Relaxed structures: Nb2C

The outermost plane of Nb on both faces of a (100) film of Nb2C was replaced by Zr, Ta or W. The film has 12 atoms in its cell. They relaxed, at the in-plane lattice that an earlier step gave it.

A (100) film of Nb2C, about 11 Å thick, relaxed in PBEsol (GPAW):
12
Lattice="3.0735 0 0 0 4.9491 0 0 0 22.8612" pbc="T T F"
Nb 0.768 1.33 6.715
C 2.305 0.052 7.289
Nb 0.768 3.777 8.176
Nb 2.305 1.21 9.243
C 0.768 4.868 10.069
Nb 2.305 3.608 10.92
Nb 0.768 1.134 11.941
C 2.305 2.394 12.793
Nb 0.768 3.685 13.618
Nb 2.305 1.303 14.685
C 0.768 2.527 15.573
Nb 2.305 3.805 16.146

A (100) film of Nb2C, about 11 Å thick, with Zr for the outermost Nb, relaxed in PBEsol (GPAW):
12
Lattice="3.0735 0 0 0 4.9491 0 0 0 22.4611" pbc="T T F"
Zr 0.768 1.309 6.334
C 2.305 0.014 7.12
Nb 0.768 3.775 8.021
Nb 2.305 1.222 9.026
C 0.768 4.894 9.874
Nb 2.305 3.633 10.729
Nb 0.768 1.159 11.733
C 2.305 2.419 12.587
Nb 0.768 3.697 13.436
Nb 2.305 1.3 14.44
C 0.768 2.489 15.341
Zr 2.305 3.783 16.127

A (100) film of Nb2C, about 11 Å thick, with Ta for the outermost Nb, relaxed in PBEsol (GPAW):
12
Lattice="3.0735 0 0 0 4.9491 0 0 0 22.4611" pbc="T T F"
Ta 0.768 1.345 6.509
C 2.305 0.063 7.087
Nb 0.768 3.774 7.963
Nb 2.305 1.202 9.048
C 0.768 4.861 9.872
Nb 2.305 3.603 10.714
Nb 0.768 1.129 11.747
C 2.305 2.386 12.589
Nb 0.768 3.676 13.413
Nb 2.305 1.299 14.498
C 0.768 2.537 15.374
Ta 2.305 3.819 15.952

A (100) film of Nb2C, about 11 Å thick, with W for the outermost Nb, relaxed in PBEsol (GPAW):
12
Lattice="3.0735 0 0 0 4.9491 0 0 0 22.4611" pbc="T T F"
W 0.768 1.368 6.655
C 2.305 0.109 7.055
Nb 0.768 3.772 7.937
Nb 2.305 1.189 9.066
C 0.768 4.837 9.867
Nb 2.305 3.573 10.708
Nb 0.768 1.098 11.753
C 2.305 2.362 12.594
Nb 0.768 3.664 13.395
Nb 2.305 1.297 14.524
C 0.768 2.584 15.406
W 2.305 3.842 15.807
